Crystal record: Zr2TiSe6 (P-3m1)

Zr2TiSe6 was modelled from Hf2TiSe6 (P-3m1; itself made from HfSe2 by substitution) by replacing Hf by Zr.

Method
rev-vdW-DF2: plane-wave DFT (VASP), gave the structure
HSEsol: hybrid DFT (VASP), at the rev-vdW-DF2 geometry
r2SCAN: meta-GGA DFT (GPAW), at the rev-vdW-DF2 geometry

Computing times, on virtual CPUs of a shared server
Method | k-points | One run
rev-vdW-DF2 (VASP) | 10×10×2 | not given
r2SCAN (GPAW) | 10×10×2 | 8.9 min on 8 CPUs
HSEsol (VASP) | 5×5×1 | not given
One run is the wall time to compute the 9-atom cell from scratch, at fixed geometry with those k-points, plus any analysis of its bands, orbitals and charges, which differs between methods.

The HSEsol k-mesh misses a band edge, which was reached by a step of 0.08 eV along the rev-vdW-DF2 bands.

Structure
The crystal is trigonal, P-3m1 (No. 164), with a = 3.691 Å, c = 18.185 Å. Its sites are Ti 1b (0, 0, 1/2); Se 2d (1/3, 2/3, 0.0801), 2d (1/3, 2/3, 0.4187), 2d (2/3, 1/3, 0.2594); Zr 2c (0, 0, 0.1697). Zr has 6 Se at 2.68 Å; Ti has 6 Se at 2.59 Å.

Properties
Band gap (eV): rev-vdW-DF2 gives 0.00, HSEsol gives 0.43, r2SCAN gives 0.11
Formation energy (eV/atom): rev-vdW-DF2 gives −1.278
Volume per atom (Å³): rev-vdW-DF2 gives 23.83

It has no band gap in rev-vdW-DF2.